Pb3SnI8 (P3m1)

The starting structure is that of PbI2 (P6_3mc), with 1/4 of the Pb replaced by Sn in one ordered arrangement.

VASP relaxed the cell in rev-vdW-DF2, with PBE PAW potentials (Sn_d, I, Pb_d), a 520 eV cutoff, Gaussian smearing of 0.02 eV. That geometry also served for the hybrid HSE06@PBE (GPAW) and r2SCAN (VASP).

Computing times, on virtual CPUs of a shared server
Method | k-points | One run
rev-vdW-DF2 (VASP) | 7×7×1 | not given
r2SCAN (VASP) | 7×7×1 | not given
HSE06@PBE (GPAW) | 4×4×1 | 1.9 min on 6 CPUs
One run is the wall time to compute the 12-atom cell from scratch, at fixed geometry with those k-points, plus any analysis of its bands, orbitals and charges, which differs between methods.

Spin-orbit coupling is left out of the properties listed below, though the crystal holds I and Pb. The formation energy's elemental references include the I2 molecule.

Trigonal, P3m1 (No. 156), with a = 4.547 Å, c = 28.128 Å
Sn 1b (1/3, 2/3, 0.7502)
I 1b (1/3, 2/3, 0.1823), 1a (0, 0, 0.8159), 1a (0, 0, 0.0665), 1c (2/3, 1/3, 0.9306), 1c (2/3, 1/3, 0.6845), 1a (0, 0, 0.3181), 1b (1/3, 2/3, 0.4331), 1a (0, 0, 0.5689)
Pb 1b (1/3, 2/3, 0.9986), 1c (2/3, 1/3, 0.2502), 1c (2/3, 1/3, 0.5010)

Sn has 6 I at 3.21 Å; Pb has 6 I at 3.25 Å.

Band gap (eV): rev-vdW-DF2 gives 1.94, HSE06@PBE gives 2.60, r2SCAN gives 2.31
Formation energy (eV/atom): rev-vdW-DF2 gives −0.910
Volume per atom (Å³): rev-vdW-DF2 gives 41.97
Harmonic-mean electron mass (m_e): rev-vdW-DF2 gives 0.354, r2SCAN gives 0.407

In rev-vdW-DF2 the gap is direct; the valence edge is mainly I p.